Crystal record: SrCuBiSe3 (P21/m)

The starting structure is a calculated one from the Alexandria database (agm005025141).

We optimised the atoms and lattice with plane-wave r2SCAN in our DFT code, keeping the symmetry. We then ran the hybrid HSE06 (VASP) on the result.

Computing times, on virtual CPUs of a shared AMD EPYC server
Method | k-points | One run
r2SCAN (our DFT code) | 3×7×3 | 1.8 min on 1 CPU
r2SCAN+D3(BJ) (our DFT code) | 3×7×3 | 42 s on 1 CPU
TASK (VASP) | 3×7×3 | not given
revPBE0 (our DFT code) | 2×4×2 | 3 min on 2 CPUs
HSE06 (VASP) | 2×4×2 | not given
One run is the wall time to compute the 12-atom cell from scratch, at fixed geometry with those k-points, plus any analysis of its bands, orbitals and charges, which differs between methods.

Spin-orbit coupling is left out of the properties listed below, though the crystal holds Bi. For the thermal conductivity, force constants were fitted to randomly displaced supercells, with k-meshes of their own, for the phonons' Boltzmann equation with three-phonon, four-phonon and isotope scattering. The crystal is perfect, ordered and at its 0 K volume, and conduction and scattering by electrons are left out. With r2SCAN or PBEsol, half of about 90 measured crystals came within a fifth and nine in ten within a factor of 2, not counting the softest and most anharmonic, for which no value is given. Heat that tunnels between modes is added, by Wigner's formula. A learned potential lacks long-range dipole forces, and is typically 10 to 25% from DFT.

The crystal is monoclinic (P21/m). Its primitive cell in extended XYZ format, in Å:
12
Lattice="8.7756 0 -0.0301 0 4.128 0 -1.9368 0 8.811" pbc="T T T"
Cu -0.479 3.096 5.056
Cu 7.317 1.032 3.724
Se -0.76 3.096 7.624
Se 7.599 1.032 1.157
Se 3.412 3.096 7.286
Se 3.427 1.032 1.495
Se 5.949 3.096 4.295
Se 0.889 1.032 4.486
Sr 1.082 3.096 2.107
Sr 5.757 1.032 6.673
Bi 5.532 3.096 1.42
Bi 1.307 1.032 7.361

Property | r2SCAN | HSE06
Band gap (eV) | 0.89 | 1.53
Formation energy (eV/atom) | −0.992 | n/a
Volume per atom (Å³) | 26.58 | n/a
Mean lattice thermal conductivity at 300 K (W/(m K)) | 0.92 | n/a

In r2SCAN the gap is nearly direct; the valence edge is mainly Se p and Cu d; the conduction edge is mainly Bi p. The machine-learned potential PET-OMAD-S+D3(BJ) disagrees on the mean lattice thermal conductivity at 300 K, giving 1.45 W/(m K). revPBE0 typically makes a semiconductor's gap 0.6 eV too wide. The hybrid revPBE0 in our DFT code disagrees on the band gap, giving 2.21 eV.

At 0 K, r2SCAN finds no imaginary vibration at the zone centre.